Relaxed structures: LiAl

Films of LiAl with (110) faces were cut to different thicknesses. Each has the bulk's composition, and bare surfaces. The in-plane lattice was held at the bulk's, and all atoms relaxed.

The (110) surface of LiAl (Fd-3m), 4.5 Å film, relaxed in PBE (GPAW):
8
Lattice="4.5014 0 0 0 6.366 0 0 0 15.2457" pbc="T T F"
Li 0 1.713 6.319
Li 2.251 6.245 6.319
Al 2.251 3.277 6.652
Al 0 4.68 6.652
Al 0 0.094 8.593
Al 2.251 1.497 8.593
Li 0 3.062 8.926
Li 2.251 4.896 8.926

The (110) surface of LiAl (Fd-3m), 9.0 Å film, relaxed in PBE (GPAW):
16
Lattice="4.5014 0 0 0 6.366 0 0 0 19.7371" pbc="T T F"
Li 0 1.673 6.302
Li 2.251 6.284 6.302
Al 2.251 3.255 6.497
Al 0 4.703 6.497
Al 2.251 1.601 8.674
Al 0 6.356 8.674
Li 0 3.185 8.77
Li 2.251 4.772 8.77
Li 2.251 0.002 10.967
Li 0 1.589 10.967
Al 2.251 3.173 11.063
Al 0 4.784 11.063
Al 0 0.072 13.24
Al 2.251 1.52 13.24
Li 0 3.101 13.435
Li 2.251 4.856 13.435
